Relaxed structures: Mg2Zn2S3Se

One point defect at a time was put into Mg2Zn2S3Se: Se-on-S antisite (next to 3 Mg and 1 Zn); Mg-on-Zn antisite (next to 1 S and 3 Se); Se vacancy. The perfect cell has 32 atoms. Its lattice was held, and the atoms relaxed.

A neutral Se-on-S antisite (next to 3 Mg and 1 Zn) in Mg2Zn2S3Se (P3m1), 32-atom cell, relaxed in PBEsol (VASP):
{"group": "P3m1", "cell": {"a": 7.878, "c": 12.899}, "sites": [["Mg", "1a", 0, 0, 0.4956], ["Mg", "1c", "2/3", "1/3", 0.2428], ["Mg", "3d", 0.1717, 0.3434, 0.2453], ["Mg", "3d", 0.5004, 0.0008, 0.4979], ["S", "1b", "1/3", "2/3", 0.9437], ["S", "1c", "2/3", "1/3", 0.4322], ["S", "3d", 0.1675, 0.3351, 0.4339], ["S", "3d", 0.335, 0.1675, 0.9422], ["S", "3d", 0.5005, 0.001, 0.1774], ["Se", "1a", 0, 0, 0.1781], ["Se", "1a", 0, 0, 0.6955], ["Se", "3d", 0.0004, 0.5002, 0.6964], ["Zn", "1a", 0, 0, 0.9906], ["Zn", "1b", "1/3", "2/3", 0.7637], ["Zn", "3d", 0.0002, 0.5001, 0.9969], ["Zn", "3d", 0.3337, 0.1669, 0.7626]]}

A neutral Mg-on-Zn antisite (next to 1 S and 3 Se) in Mg2Zn2S3Se (P3m1), 32-atom cell, relaxed in PBEsol (VASP):
{"group": "P3m1", "cell": {"a": 7.878, "c": 12.899}, "sites": [["Mg", "1a", 0, 0, 0.4977], ["Mg", "1b", "1/3", "2/3", 0.7655], ["Mg", "1c", "2/3", "1/3", 0.2424], ["Mg", "3d", 0.1663, 0.3325, 0.2424], ["Mg", "3d", 0.5005, 0.001, 0.4944], ["S", "1a", 0, 0, 0.1772], ["S", "1b", "1/3", "2/3", 0.9522], ["S", "1c", "2/3", "1/3", 0.4302], ["S", "3d", 0.1662, 0.3324, 0.4316], ["S", "3d", 0.3339, 0.167, 0.9436], ["S", "3d", 0.5003, 0.0006, 0.1795], ["Se", "1a", 0, 0, 0.6973], ["Se", "3d", 0.504, 0.008, 0.6927], ["Zn", "1a", 0, 0, 0.9969], ["Zn", "3d", 0.3344, 0.1672, 0.7632], ["Zn", "3d", 0.5011, 0.0022, 0.9995]]}

A neutral Se vacancy in Mg2Zn2S3Se (P3m1), 32-atom cell, relaxed in PBEsol (VASP):
31
Lattice="7.8784 0 0 -3.9392 6.8229 0 0 0 12.8986" pbc="T T T"
S 1.971 3.407 2.24
S 7.857 0.009 2.297
S -1.955 3.427 2.308
S -0.011 6.799 2.306
Mg 3.938 2.272 3.098
Mg 0.021 2.268 3.169
Mg -2 5.7 3.169
Mg 1.981 5.666 3.166
S 3.959 2.265 5.545
S -1.933 5.665 5.631
S 2.102 5.687 5.649
S 0.073 2.167 5.653
Mg -1.918 3.351 6.367
Mg 0.078 6.811 6.367
Mg 2.007 3.398 6.499
Mg -3.825 6.761 6.728
Se -1.936 3.477 8.945
Se -0.053 6.768 8.943
Se 2.127 3.33 9.05
Zn 1.563 0.687 9.67
Zn 4.083 5.049 9.673
Zn 0.148 4.471 9.799
Zn 5.438 1.406 9.992
S 1.9 1.106 12.05
S -0.013 4.551 12.133
S 3.926 4.61 12.059
S 5.842 1.169 12.21
Zn 1.965 3.405 12.772
Zn -2.003 3.483 12.861
Zn -0.089 6.809 12.86
Zn 3.932 6.821 12.873
